Relaxed structures: PtHg2

In PtHg2, one Pt atom in 8 was replaced by Co, Ni or Ag. All runs used one cell of 24 atoms, in which the atoms and the lattice relaxed.

PtHg2 (P4/mmm), relaxed in r2SCAN (VASP):
{"group": "P4/mmm", "cell": {"a": 4.789, "c": 2.954}, "sites": [["Hg", "2e", 0, 0.5, 0.5], ["Pt", "1a", 0, 0, 0]]}

Co substituting for Pt in PtHg2 (P4/mmm), 1 in 8, spin-polarized, relaxed in r2SCAN (VASP):
{"group": "I4/mmm", "cell": {"a": 9.498, "c": 11.879}, "sites": [["Co", "2a", 0, 0, 0], ["Hg", "16n", 0, 0.2477, 0.122], ["Hg", "16n", 0, 0.249, 0.3737], ["Pt", "2b", 0, 0, 0.5], ["Pt", "4c", 0, 0.5, 0], ["Pt", "4d", 0, 0.5, 0.25], ["Pt", "4e", 0, 0, 0.2453]]}

Co substituting for Pt in PtHg2 (P4/mmm), 1 in 8, spin-polarized, relaxed in PBEsol (VASP):
{"group": "I4/mmm", "cell": {"a": 9.412, "c": 11.709}, "sites": [["Co", "2a", 0, 0, 0], ["Hg", "16n", 0, 0.2453, 0.1214], ["Hg", "16n", 0, 0.25, 0.3738], ["Pt", "2b", 0, 0, 0.5], ["Pt", "4c", 0, 0.5, 0], ["Pt", "4d", 0, 0.5, 0.25], ["Pt", "4e", 0, 0, 0.2476]]}

Ni substituting for Pt in PtHg2 (P4/mmm), 1 in 8, relaxed in r2SCAN (VASP):
{"group": "I4/mmm", "cell": {"a": 9.519, "c": 11.791}, "sites": [["Hg", "16n", 0, 0.2457, 0.1217], ["Hg", "16n", 0, 0.2501, 0.374], ["Ni", "2a", 0, 0, 0], ["Pt", "2b", 0, 0, 0.5], ["Pt", "4c", 0, 0.5, 0], ["Pt", "4d", 0, 0.5, 0.25], ["Pt", "4e", 0, 0, 0.2477]]}

Ni substituting for Pt in PtHg2 (P4/mmm), 1 in 8, relaxed in PBEsol (VASP):
{"group": "I4/mmm", "cell": {"a": 9.437, "c": 11.682}, "sites": [["Hg", "16n", 0, 0.2456, 0.1218], ["Hg", "16n", 0, 0.2502, 0.374], ["Ni", "2a", 0, 0, 0], ["Pt", "2b", 0, 0, 0.5], ["Pt", "4c", 0, 0.5, 0], ["Pt", "4d", 0, 0.5, 0.25], ["Pt", "4e", 0, 0, 0.2484]]}

Ag substituting for Pt in PtHg2 (P4/mmm), 1 in 8, relaxed in r2SCAN (VASP):
{"group": "I4/mmm", "cell": {"a": 9.609, "c": 11.832}, "sites": [["Ag", "2a", 0, 0, 0], ["Hg", "16n", 0, 0.2488, 0.3751], ["Hg", "16n", 0, 0.2522, 0.1257], ["Pt", "2b", 0, 0, 0.5], ["Pt", "4c", 0, 0.5, 0], ["Pt", "4d", 0, 0.5, 0.25], ["Pt", "4e", 0, 0, 0.2468]]}

Ag substituting for Pt in PtHg2 (P4/mmm), 1 in 8, relaxed in PBEsol (VASP):
{"group": "I4/mmm", "cell": {"a": 9.512, "c": 11.728}, "sites": [["Ag", "2a", 0, 0, 0], ["Hg", "16n", 0, 0.2491, 0.3751], ["Hg", "16n", 0, 0.2517, 0.1256], ["Pt", "2b", 0, 0, 0.5], ["Pt", "4c", 0, 0.5, 0], ["Pt", "4d", 0, 0.5, 0.25], ["Pt", "4e", 0, 0, 0.2479]]}
